Relaxed structures: Ta3In

Biaxial strain was applied to Ta3In in the (100) plane. Positive strain is tensile. The atoms and the rest of the lattice relaxed, so that the only stress is the imposed one.

Ta3In (P4/mmm), relaxed in WC (Quantum ESPRESSO):
{"group": "P4/mmm", "cell": {"a": 3.419, "c": 6.329}, "sites": [["In", "1b", 0, 0, 0.5], ["Ta", "1a", 0, 0, 0], ["Ta", "2h", 0.5, 0.5, 0.2308]]}

Ta3In (P4/mmm), relaxed in MS2 (VASP):
{"group": "P4/mmm", "cell": {"a": 3.408, "c": 6.328}, "sites": [["In", "1b", 0, 0, 0.5], ["Ta", "1a", 0, 0, 0], ["Ta", "2h", 0.5, 0.5, 0.2295]]}

Ta3In (P4/mmm), relaxed in mBEEF (VASP):
{"group": "P4/mmm", "cell": {"a": 3.391, "c": 6.347}, "sites": [["In", "1b", 0, 0, 0.5], ["Ta", "1a", 0, 0, 0], ["Ta", "2h", 0.5, 0.5, 0.225]]}

Ta3In (P4/mmm), relaxed in HISS+SOC (our DFT code):
{"group": "P4/mmm", "cell": {"a": 3.425, "c": 6.323}, "sites": [["In", "1b", 0, 0, 0.5], ["Ta", "1a", 0, 0, 0], ["Ta", "2h", 0.5, 0.5, 0.2319]]}

Ta3In (P4/mmm), relaxed in rev-vdW-DF2 (CP2K):
{"group": "P4/mmm", "cell": {"a": 3.431, "c": 6.391}, "sites": [["In", "1b", 0, 0, 0.5], ["Ta", "1a", 0, 0, 0], ["Ta", "2h", 0.5, 0.5, 0.2285]]}

Ta3In (P4/mmm), -2.4% biaxial strain in the (100) plane, relaxed in r2SCAN (our DFT code):
{"group": "Pmmm", "cell": {"a": 3.349, "b": 3.527, "c": 6.206}, "sites": [["In", "1c", 0, 0, 0.5], ["Ta", "1a", 0, 0, 0], ["Ta", "2t", 0.5, 0.5, 0.2352]]}

Ta3In (P4/mmm), -2.4% biaxial strain in the (100) plane, relaxed in PBEsol (our DFT code):
{"group": "Pmmm", "cell": {"a": 3.326, "b": 3.505, "c": 6.173}, "sites": [["In", "1c", 0, 0, 0.5], ["Ta", "1a", 0, 0, 0], ["Ta", "2t", 0.5, 0.5, 0.2353]]}

Ta3In (P4/mmm), -2.4% biaxial strain in the (100) plane, relaxed in MS2 (VASP):
{"group": "Pmmm", "cell": {"a": 3.326, "b": 3.501, "c": 6.177}, "sites": [["In", "1c", 0, 0, 0.5], ["Ta", "1a", 0, 0, 0], ["Ta", "2t", 0.5, 0.5, 0.2339]]}

Ta3In (P4/mmm), -2.4% biaxial strain in the (100) plane, relaxed in mBEEF (VASP):
{"group": "Pmmm", "cell": {"a": 3.31, "b": 3.48, "c": 6.195}, "sites": [["In", "1c", 0, 0, 0.5], ["Ta", "1a", 0, 0, 0], ["Ta", "2t", 0.5, 0.5, 0.2295]]}

Ta3In (P4/mmm), -2.4% biaxial strain in the (100) plane, relaxed in HSE06 (our DFT code):
{"group": "Pmmm", "cell": {"a": 3.347, "b": 3.519, "c": 6.208}, "sites": [["In", "1c", 0, 0, 0.5], ["Ta", "1a", 0, 0, 0], ["Ta", "2t", 0.5, 0.5, 0.2351]]}

Ta3In (P4/mmm), -2.4% biaxial strain in the (100) plane, relaxed in HISS+SOC (our DFT code):
{"group": "Pmmm", "cell": {"a": 3.343, "b": 3.519, "c": 6.17}, "sites": [["In", "1c", 0, 0, 0.5], ["Ta", "1a", 0, 0, 0], ["Ta", "2t", 0.5, 0.5, 0.2363]]}

Ta3In (P4/mmm), -2.4% biaxial strain in the (100) plane, relaxed in rev-vdW-DF2 (CP2K):
{"group": "Pmmm", "cell": {"a": 3.349, "b": 3.527, "c": 6.238}, "sites": [["In", "1c", 0, 0, 0.5], ["Ta", "1a", 0, 0, 0], ["Ta", "2t", 0.5, 0.5, 0.2329]]}

Ta3In (P4/mmm), -1.2% biaxial strain in the (100) plane, relaxed in r2SCAN (our DFT code):
{"group": "Pmmm", "cell": {"a": 3.39, "b": 3.477, "c": 6.282}, "sites": [["In", "1c", 0, 0, 0.5], ["Ta", "1a", 0, 0, 0], ["Ta", "2t", 0.5, 0.5, 0.2327]]}

Ta3In (P4/mmm), -1.2% biaxial strain in the (100) plane, relaxed in PBEsol (our DFT code):
{"group": "Pmmm", "cell": {"a": 3.367, "b": 3.454, "c": 6.248}, "sites": [["In", "1c", 0, 0, 0.5], ["Ta", "1a", 0, 0, 0], ["Ta", "2t", 0.5, 0.5, 0.2329]]}

Ta3In (P4/mmm), -1.2% biaxial strain in the (100) plane, relaxed in MS2 (VASP):
{"group": "Pmmm", "cell": {"a": 3.367, "b": 3.453, "c": 6.253}, "sites": [["In", "1c", 0, 0, 0.5], ["Ta", "1a", 0, 0, 0], ["Ta", "2t", 0.5, 0.5, 0.2315]]}

Ta3In (P4/mmm), -1.2% biaxial strain in the (100) plane, relaxed in mBEEF (VASP):
{"group": "Pmmm", "cell": {"a": 3.35, "b": 3.434, "c": 6.271}, "sites": [["In", "1c", 0, 0, 0.5], ["Ta", "1a", 0, 0, 0], ["Ta", "2t", 0.5, 0.5, 0.2271]]}

Ta3In (P4/mmm), -1.2% biaxial strain in the (100) plane, relaxed in HSE06 (our DFT code):
{"group": "Pmmm", "cell": {"a": 3.388, "b": 3.472, "c": 6.284}, "sites": [["In", "1c", 0, 0, 0.5], ["Ta", "1a", 0, 0, 0], ["Ta", "2t", 0.5, 0.5, 0.2327]]}

Ta3In (P4/mmm), -1.2% biaxial strain in the (100) plane, relaxed in HISS+SOC (our DFT code):
{"group": "Pmmm", "cell": {"a": 3.385, "b": 3.47, "c": 6.246}, "sites": [["In", "1c", 0, 0, 0.5], ["Ta", "1a", 0, 0, 0], ["Ta", "2t", 0.5, 0.5, 0.2341]]}

Ta3In (P4/mmm), -1.2% biaxial strain in the (100) plane, relaxed in rev-vdW-DF2 (CP2K):
{"group": "Pmmm", "cell": {"a": 3.39, "b": 3.476, "c": 6.314}, "sites": [["In", "1c", 0, 0, 0.5], ["Ta", "1a", 0, 0, 0], ["Ta", "2t", 0.5, 0.5, 0.2305]]}

Ta3In (P4/mmm), +1.2% biaxial strain in the (100) plane, relaxed in r2SCAN (our DFT code):
{"group": "Pmmm", "cell": {"a": 3.389, "b": 3.472, "c": 6.435}, "sites": [["In", "1c", 0, 0, 0.5], ["Ta", "1a", 0, 0, 0], ["Ta", "2t", 0.5, 0.5, 0.2288]]}

Ta3In (P4/mmm), +1.2% biaxial strain in the (100) plane, relaxed in PBEsol (our DFT code):
{"group": "Pmmm", "cell": {"a": 3.366, "b": 3.449, "c": 6.4}, "sites": [["In", "1c", 0, 0, 0.5], ["Ta", "1a", 0, 0, 0], ["Ta", "2t", 0.5, 0.5, 0.2291]]}

Ta3In (P4/mmm), +1.2% biaxial strain in the (100) plane, relaxed in MS2 (VASP):
{"group": "Pmmm", "cell": {"a": 3.366, "b": 3.449, "c": 6.404}, "sites": [["In", "1c", 0, 0, 0.5], ["Ta", "1a", 0, 0, 0], ["Ta", "2t", 0.5, 0.5, 0.2276]]}

Ta3In (P4/mmm), +1.2% biaxial strain in the (100) plane, relaxed in mBEEF (VASP):
{"group": "Pmmm", "cell": {"a": 3.35, "b": 3.432, "c": 6.423}, "sites": [["In", "1c", 0, 0, 0.5], ["Ta", "1a", 0, 0, 0], ["Ta", "2t", 0.5, 0.5, 0.2231]]}

Ta3In (P4/mmm), +1.2% biaxial strain in the (100) plane, relaxed in HSE06 (our DFT code):
{"group": "Pmmm", "cell": {"a": 3.387, "b": 3.47, "c": 6.437}, "sites": [["In", "1c", 0, 0, 0.5], ["Ta", "1a", 0, 0, 0], ["Ta", "2t", 0.5, 0.5, 0.2287]]}

Ta3In (P4/mmm), +1.2% biaxial strain in the (100) plane, relaxed in HISS+SOC (our DFT code):
{"group": "Pmmm", "cell": {"a": 3.385, "b": 3.467, "c": 6.398}, "sites": [["In", "1c", 0, 0, 0.5], ["Ta", "1a", 0, 0, 0], ["Ta", "2t", 0.5, 0.5, 0.2302]]}

Ta3In (P4/mmm), +1.2% biaxial strain in the (100) plane, relaxed in rev-vdW-DF2 (CP2K):
{"group": "Pmmm", "cell": {"a": 3.39, "b": 3.473, "c": 6.468}, "sites": [["In", "1c", 0, 0, 0.5], ["Ta", "1a", 0, 0, 0], ["Ta", "2t", 0.5, 0.5, 0.2267]]}

Ta3In (P4/mmm), +2.4% biaxial strain in the (100) plane, relaxed in r2SCAN (our DFT code):
{"group": "Pmmm", "cell": {"a": 3.35, "b": 3.513, "c": 6.511}, "sites": [["In", "1c", 0, 0, 0.5], ["Ta", "1a", 0, 0, 0], ["Ta", "2t", 0.5, 0.5, 0.2274]]}

Ta3In (P4/mmm), +2.4% biaxial strain in the (100) plane, relaxed in PBEsol (our DFT code):
{"group": "Pmmm", "cell": {"a": 3.325, "b": 3.49, "c": 6.476}, "sites": [["In", "1c", 0, 0, 0.5], ["Ta", "1a", 0, 0, 0], ["Ta", "2t", 0.5, 0.5, 0.2277]]}

Ta3In (P4/mmm), +2.4% biaxial strain in the (100) plane, relaxed in WC (Quantum ESPRESSO):
{"group": "Pmmm", "cell": {"a": 3.334, "b": 3.501, "c": 6.483}, "sites": [["In", "1c", 0, 0, 0.5], ["Ta", "1a", 0, 0, 0], ["Ta", "2t", 0.5, 0.5, 0.2273]]}

Ta3In (P4/mmm), +2.4% biaxial strain in the (100) plane, relaxed in MS2 (VASP):
{"group": "Pmmm", "cell": {"a": 3.325, "b": 3.49, "c": 6.48}, "sites": [["In", "1c", 0, 0, 0.5], ["Ta", "1a", 0, 0, 0], ["Ta", "2t", 0.5, 0.5, 0.2262]]}

Ta3In (P4/mmm), +2.4% biaxial strain in the (100) plane, relaxed in mBEEF (VASP):
{"group": "Pmmm", "cell": {"a": 3.314, "b": 3.472, "c": 6.499}, "sites": [["In", "1c", 0, 0, 0.5], ["Ta", "1a", 0, 0, 0], ["Ta", "2t", 0.5, 0.5, 0.2211]]}

Ta3In (P4/mmm), +2.4% biaxial strain in the (100) plane, relaxed in HSE06 (our DFT code):
{"group": "Pmmm", "cell": {"a": 3.352, "b": 3.511, "c": 6.513}, "sites": [["In", "1c", 0, 0, 0.5], ["Ta", "1a", 0, 0, 0], ["Ta", "2t", 0.5, 0.5, 0.2269]]}

Ta3In (P4/mmm), +2.4% biaxial strain in the (100) plane, relaxed in HISS+SOC (our DFT code):
{"group": "Pmmm", "cell": {"a": 3.348, "b": 3.508, "c": 6.474}, "sites": [["In", "1c", 0, 0, 0.5], ["Ta", "1a", 0, 0, 0], ["Ta", "2t", 0.5, 0.5, 0.2286]]}

Ta3In (P4/mmm), +2.4% biaxial strain in the (100) plane, relaxed in rev-vdW-DF2 (CP2K):
{"group": "Pmmm", "cell": {"a": 3.35, "b": 3.514, "c": 6.545}, "sites": [["In", "1c", 0, 0, 0.5], ["Ta", "1a", 0, 0, 0], ["Ta", "2t", 0.5, 0.5, 0.2253]]}

Ta3In (P4/mmm), +2.4% biaxial strain in the (100) plane, other dimensions held, relaxed in r2SCAN (our DFT code):
{"group": "Pmmm", "cell": {"a": 3.431, "b": 3.513, "c": 6.511}, "sites": [["In", "1c", 0, 0, 0.5], ["Ta", "1a", 0, 0, 0], ["Ta", "2t", 0.5, 0.5, 0.2254]]}

Ta3In (P4/mmm), +2.4% biaxial strain in the (100) plane, other dimensions held, relaxed in PBEsol (our DFT code):
{"group": "Pmmm", "cell": {"a": 3.408, "b": 3.49, "c": 6.476}, "sites": [["In", "1c", 0, 0, 0.5], ["Ta", "1a", 0, 0, 0], ["Ta", "2t", 0.5, 0.5, 0.2257]]}

Ta3In (P4/mmm), +2.4% biaxial strain in the (100) plane, other dimensions held, relaxed in MS2 (VASP):
{"group": "Pmmm", "cell": {"a": 3.408, "b": 3.49, "c": 6.48}, "sites": [["In", "1c", 0, 0, 0.5], ["Ta", "1a", 0, 0, 0], ["Ta", "2t", 0.5, 0.5, 0.2244]]}

Ta3In (P4/mmm), +2.4% biaxial strain in the (100) plane, other dimensions held, relaxed in mBEEF (VASP):
{"group": "Pmmm", "cell": {"a": 3.391, "b": 3.472, "c": 6.499}, "sites": [["In", "1c", 0, 0, 0.5], ["Ta", "1a", 0, 0, 0], ["Ta", "2t", 0.5, 0.5, 0.2201]]}

Ta3In (P4/mmm), +2.4% biaxial strain in the (100) plane, other dimensions held, relaxed in HSE06 (our DFT code):
{"group": "Pmmm", "cell": {"a": 3.429, "b": 3.511, "c": 6.513}, "sites": [["In", "1c", 0, 0, 0.5], ["Ta", "1a", 0, 0, 0], ["Ta", "2t", 0.5, 0.5, 0.2253]]}

Ta3In (P4/mmm), +2.4% biaxial strain in the (100) plane, other dimensions held, relaxed in HISS+SOC (our DFT code):
{"group": "Pmmm", "cell": {"a": 3.426, "b": 3.508, "c": 6.474}, "sites": [["In", "1c", 0, 0, 0.5], ["Ta", "1a", 0, 0, 0], ["Ta", "2t", 0.5, 0.5, 0.2271]]}

Ta3In (P4/mmm), +2.4% biaxial strain in the (100) plane, other dimensions held, relaxed in rev-vdW-DF2 (CP2K):
{"group": "Pmmm", "cell": {"a": 3.431, "b": 3.514, "c": 6.545}, "sites": [["In", "1c", 0, 0, 0.5], ["Ta", "1a", 0, 0, 0], ["Ta", "2t", 0.5, 0.5, 0.2234]]}
